Relaxed structures: Nb3W4Mo4

The outermost plane of W on both faces of a (100) film of Nb3W4Mo4 was replaced by Al, Co or Ta. The film has 11 atoms in its cell. They relaxed, at the in-plane lattice that an earlier step gave it.

A (100) film of Nb3W4Mo4, about 14 Å thick (on the ordered crystal's own axes), relaxed in PBEsol:
11
Lattice="4.4823 0 0 0 2.7475 0 0 0 26.0042" pbc="T T F"
W 0 2.65 6.686
Mo 2.241 0.847 7.77
Nb 0 1.797 9.094
W 2.241 2.734 10.405
Mo 0 0.88 11.707
Nb 2.241 1.802 13.002
Mo 0 2.723 14.298
W 2.241 0.869 15.599
Nb 0 1.806 16.91
Mo 2.241 0.009 18.234
W 0 0.954 19.318

A (100) film of Nb3W4Mo4, about 14 Å thick (on the ordered crystal's own axes), relaxed in r2SCAN:
11
Lattice="4.4823 0 0 0 2.7475 0 0 0 26.0042" pbc="T T F"
W 0 2.668 6.603
Mo 2.241 0.866 7.699
Nb 0 1.815 9.035
W 2.241 0 10.37
Mo 0 0.884 11.685
Nb 2.241 1.802 13.002
Mo 0 2.719 14.319
W 2.241 0.856 15.634
Nb 0 1.788 16.969
Mo 2.241 2.738 18.306
W 0 0.935 19.401

A (100) film of Nb3W4Mo4, about 14 Å thick (on the ordered crystal's own axes), with Al for the outermost W, relaxed in PBEsol:
11
Lattice="4.4823 0 0 0 2.7475 0 0 0 25.6322" pbc="T T F"
Al 0 2.634 6.423
Mo 2.241 1.004 7.62
Nb 0 1.778 8.942
W 2.241 2.739 10.224
Mo 0 0.879 11.516
Nb 2.241 1.802 12.816
Mo 0 2.724 14.116
W 2.241 0.865 15.409
Nb 0 1.825 16.69
Mo 2.241 2.6 18.013
Al 0 0.97 19.209

A (100) film of Nb3W4Mo4, about 14 Å thick (on the ordered crystal's own axes), with Al for the outermost W, relaxed in r2SCAN:
11
Lattice="4.4823 0 0 0 2.7475 0 0 0 25.6322" pbc="T T F"
Al 0 2.663 6.344
Mo 2.241 1.036 7.527
Nb 0 1.797 8.878
W 2.241 0.007 10.189
Mo 0 0.882 11.493
Nb 2.241 1.802 12.816
Mo 0 2.721 14.139
W 2.241 0.849 15.444
Nb 0 1.806 16.754
Mo 2.241 2.568 18.105
Al 0 0.94 19.288

A (100) film of Nb3W4Mo4, about 14 Å thick (on the ordered crystal's own axes), with Co for the outermost W, spin-polarized, relaxed in PBEsol:
11
Lattice="4.4823 0 0 0 2.7475 0 0 0 25.6322" pbc="T T F"
Co 0 2.733 6.766
Mo 2.241 0.937 7.623
Nb 0 1.797 8.913
W 2.241 0.01 10.198
Mo 0 0.877 11.529
Nb 2.241 1.802 12.816
Mo 0 2.727 14.103
W 2.241 0.846 15.434
Nb 0 1.806 16.719
Mo 2.241 2.666 18.009
Co 0 0.871 18.866

A (100) film of Nb3W4Mo4, about 14 Å thick (on the ordered crystal's own axes), with Co for the outermost W, spin-polarized, relaxed in r2SCAN (doubtful):
11
Lattice="4.4823 0 0 0 2.7475 0 0 0 25.6322" pbc="T T F"
Co 0 0.062 6.577
Mo 2.241 0.97 7.569
Nb 0 1.837 8.832
W 2.241 0.036 10.162
Mo 0 0.887 11.496
Nb 2.241 1.802 12.816
Mo 0 2.716 14.136
W 2.241 0.82 15.47
Nb 0 1.767 16.8
Mo 2.241 2.633 18.063
Co 0 0.794 19.055

A (100) film of Nb3W4Mo4, about 14 Å thick (on the ordered crystal's own axes), with Ta for the outermost W, relaxed in PBEsol:
11
Lattice="4.4823 0 0 0 2.7475 0 0 0 25.6322" pbc="T T F"
Ta 0 2.665 6.392
Mo 2.241 0.899 7.611
Nb 0 1.765 8.912
W 2.241 2.723 10.236
Mo 0 0.872 11.516
Nb 2.241 1.802 12.816
Mo 0 2.731 14.116
W 2.241 0.88 15.396
Nb 0 1.838 16.721
Mo 2.241 2.705 18.021
Ta 0 0.938 19.24

A (100) film of Nb3W4Mo4, about 14 Å thick (on the ordered crystal's own axes), with Ta for the outermost W, relaxed in r2SCAN:
11
Lattice="4.4823 0 0 0 2.7475 0 0 0 25.6322" pbc="T T F"
Ta 0 2.694 6.294
Mo 2.241 0.925 7.533
Nb 0 1.779 8.854
W 2.241 2.733 10.205
Mo 0 0.875 11.496
Nb 2.241 1.802 12.816
Mo 0 2.729 14.136
W 2.241 0.87 15.427
Nb 0 1.824 16.778
Mo 2.241 2.678 18.099
Ta 0 0.91 19.338
